Hf3Mn2Co2 (C2/m)

Hf3Mn2Co2 was derived from Hf3Zr2Co2 (C2/m) by replacing Zr by Mn.

PBEsol: plane-wave DFT (VASP), gave the structure
SevenNet-0: machine-learned potential, relaxed for itself
r2SCAN: meta-GGA DFT (VASP), at the PBEsol geometry

Computing times, on virtual CPUs of a shared Intel Xeon server
Method | k-points | One run
PBEsol (VASP) | 11×11×11 | 8.8 min on 16 CPUs
r2SCAN (VASP) | 11×11×11 | 28 min on 16 CPUs
SevenNet-0 | n/a | under 1 s on 1 CPU
One run is the wall time to compute the 7-atom cell from scratch, at fixed geometry with those k-points, plus any analysis of its bands, orbitals and charges, which differs between methods.

A machine-learned potential finds that this structure, once disturbed, distorts and gains at least 155 meV per atom. The formation energy's elemental references include antiferromagnetic fcc Mn. The density of states is a broadened average over interpolated bands, and can be 20% or more from the value at the Fermi level itself. The spins were started parallel, and another order may lie lower.

Property | PBEsol | SevenNet-0 | r2SCAN
Formation energy (eV/atom) | 0.056 | −0.067 | n/a
Spin moment per atom (μB) | 0.96 | n/a | 1.17
Volume per atom (Å³) | 15.86 | 15.96 | n/a
Density of states at E_F (states/eV per atom) | 0.96 | n/a | 0.69

It has no band gap in PBEsol, and the states at the Fermi level are mainly Mn d, Co d and Hf d.

At 0 K, SevenNet-0 finds a vibration that is very soft or unstable. In PBEsol it is unstable against its elements.

data_Hf3Mn2Co2
_symmetry_space_group_name_H-M 'C2/m'
_symmetry_Int_Tables_number 12
_cell_length_a 10.978
_cell_length_b 2.992
_cell_length_c 7.324
_cell_angle_alpha 90
_cell_angle_beta 112.65
_cell_angle_gamma 90
loop_
_atom_site_label
_atom_site_fract_x
_atom_site_fract_y
_atom_site_fract_z
Co1 0.683 0 0.2193
Mn1 0.3465 0 0.1731
Hf1 0 0 0
Hf2 0.1169 0 0.4531